TaAlF5 (Immm)

This crystal was built from TaGaF5 (Immm; itself made from VAlF5 by substitution) by replacing Ga by Al.

Structure relaxed by PBE+D3(BJ) in our DFT code.

Computing times, on virtual CPUs of a shared Intel Xeon (Granite Rapids) server
Method | k-points | One run
PBE+D3(BJ) (our DFT code) | 11×11×11 | 98 s on 1 CPU
One run is the wall time to compute the 7-atom cell from scratch, at fixed geometry with those k-points, plus any analysis of its bands, orbitals and charges, which differs between methods.

A machine-learned potential finds that this structure, once disturbed, distorts and gains at least 19 meV per atom. The density of states is a broadened average over interpolated bands, and can be 20% or more from the value at the Fermi level itself.

Formation energy (eV/atom): PBE+D3(BJ) gives −2.393
Volume per atom (Å³): PBE+D3(BJ) gives 13.54
Density of states at E_F (states/eV per atom): PBE+D3(BJ) gives 0.99

It has no band gap in PBE+D3(BJ), and the states at the Fermi level are mainly Ta d. Local-orbital LDA in the program SIESTA disagrees on the volume per atom, giving 12.47 Å³.

At 0 K, PBE+D3(BJ) finds a vibration that is very soft or unstable.

{"space_group": "Immm (No. 71)", "abc_angstrom": [3.393, 7.153, 7.812], "angles": [90, 90, 90], "sites": [["F", "4h", 0.5, 0.2407, 0], ["F", "4i", 0, 0, 0.2648], ["F", "2d", 0, 0.5, 0], ["Al", "2c", 0, 0, 0.5], ["Ta", "2a", 0, 0, 0]]}